Magnetic moments of YCr4Al8 (I4/mmm)

The starting structure is Materials Project mp-30177.

Method
VASP relaxed the atoms and the lattice in PBE, with PBE PAW potentials (Al, Cr_pv, Y_sv), a 520 eV cutoff, Gaussian smearing of 0.1 eV and 5×3×3 k-points along the computed cell's own vectors. The spins are collinear and spin–orbit coupling is left out, so no moment has an orbital part. An atom's moment is the part within a sphere round it, so the atoms' moments needn't add up to the cell's. In a test, such moments on V to Ni lay typically 0.2 to 0.4 μB from measured ordered moments. In a test, a search of spin orders like the one below ended with antiparallel spins for three in four known antiferromagnets, and with parallel ones for seven in eight ferromagnets.

Computing times, on virtual CPUs of a shared Intel Xeon server
Method | k-points | Work | Runs | Total CPU time
PBE (VASP) | 5×3×3 | 1 cell of 26 atoms, relaxed | 9 | 5.4 h
A total includes any relaxation, mostly from another method's geometry, and further runs for band edges, spin states, other properties or references, whose cells and meshes can differ.

The PBE formation energy is against the pure elements, each relaxed by the same method, and has no fitted corrections. In a test on known compounds, such values lay typically 0.05 eV per atom from measured enthalpies, and over 0.18 in one case of ten. It doesn't show whether the crystal is stable against other compounds.

Structure
The crystal is tetragonal (I4/mmm). Its 26-atom cell in fractional coordinates:
a, b, c = 5.054, 8.929, 8.929 Å; α, β, γ = 90°, 90°, 90°
Al 0 0.662 0
Al 0 0 0.338
Al 0 0 0.662
Al 0 0.338 0
Al 0.5 0.2222 0
Al 0.5 0 0.7778
Al 0 0.5 0.7222
Al 0 0.2778 0.5
Al 0.5 0.162 0.5
Al 0.5 0.5 0.838
Al 0.5 0.5 0.162
Al 0.5 0.838 0.5
Al 0 0.7222 0.5
Al 0 0.5 0.2778
Al 0.5 0 0.2222
Al 0.5 0.7778 0
Cr 0.75 0.25 0.75
Cr 0.75 0.75 0.75
Cr 0.75 0.25 0.25
Cr 0.25 0.25 0.75
Cr 0.25 0.75 0.25
Cr 0.25 0.25 0.25
Cr 0.25 0.75 0.75
Cr 0.75 0.75 0.25
Y 0 0 0
Y 0.5 0.5 0.5

Spin moments in μB, in the same order of atoms:
PBE: 0.00 0.00 0.00 0.00 0.00 0.00 0.00 0.00 0.00 0.00 0.00 0.00 0.00 0.00 0.00 0.00 0.92 −0.92 −0.92 −0.92 −0.92 0.92 0.92 0.92 0.00 0.00

Results
Net spin moment of the 26-atom cell: PBE gives 0.00 μB
Formation energy: PBE gives −0.216 eV/atom
Volume: PBE gives 15.50 Å³ per atom

In PBE the state given has antiparallel spins that cancel, and no gap or one of under 0.1 eV. Its spins started with sizes of 3 μB on Cr. The cell was doubled to hold this order. The crystal was first relaxed from a start with parallel spins, and two other patterns of signs were then tried at that geometry. The lower lay 8 meV per atom of Cr below the first state, so it was relaxed in its turn and is the one given. The first had parallel spins, with a net moment of 4.46 μB for this cell. So small a difference leaves the true order open. The relaxation kept the symmetry of the atoms and their starting spins. Any distortions of under 0.02 Å were then averaged out.